Computed properties of Bi3ScO6 (P3m1)

This crystal was built from La3ScO6 (P3m1; itself made from La2O3 by substitution) by replacing La by Bi.

VASP relaxed the cell in PBEsol, with PBE PAW potentials (O, Sc_sv, Bi_d), a 520 eV cutoff, Gaussian smearing of 0.02 eV, at least 30 steps in each loop of a response to a field. That geometry also served for the hybrid HSEsol (VASP). A copy was also relaxed with the machine-learned potential SevenNet-0.

Computing times, on virtual CPUs of a shared server
Method | k-points | One run
PBEsol (VASP) | 7×7×2 | 2.4 min on 1 CPU
r2SCAN (VASP) | 7×7×2 | 4 min on 1 CPU
HSEsol (VASP) | 4×4×1 | 6.2 min on 2 CPUs
SevenNet-0 | n/a | under 1 s on 1 CPU
One run is the wall time to compute the 10-atom cell from scratch, at fixed geometry with those k-points, plus any analysis of its bands, orbitals and charges, which differs between methods.

A machine-learned potential finds that this structure, once disturbed, distorts and gains at least 63 meV per atom. The HSEsol k-mesh misses a band edge, which was reached by a step of 0.42 eV along the PBEsol bands. Spin-orbit coupling is left out of the properties listed below, though the crystal holds Bi.

Property | Method and value
Band gap (eV) | PBEsol gives 1.46, HSEsol gives 2.33
Formation energy (eV/atom) | PBEsol gives −1.741, SevenNet-0 gives −1.704
Volume per atom (Å³) | PBEsol gives 14.14, SevenNet-0 gives 14.59
Harmonic-mean electron mass (m_e) | PBEsol gives 0.623
Harmonic-mean hole mass (m_e) | PBEsol gives 0.68

In PBEsol the gap is indirect; the valence edge is mainly O p and Bi s; the conduction edge is mainly Bi p and O p.

At 0 K, SevenNet-0 finds it unstable, with imaginary vibration at the zone centre (down to 72i cm⁻¹).

Trigonal, P3m1 (No. 156), with a = 3.718 Å, c = 11.808 Å
O 1b (1/3, 2/3, 0.1989), 1a (0, 0, 0.3336), 1c (2/3, 1/3, 0.0094), 1b (1/3, 2/3, 0.6783), 1a (0, 0, 0.8113), 1c (2/3, 1/3, 0.4817)
Sc 1b (1/3, 2/3, 0.3711)
Bi 1a (0, 0, 0.1318), 1b (1/3, 2/3, 0.8771), 1a (0, 0, 0.6067)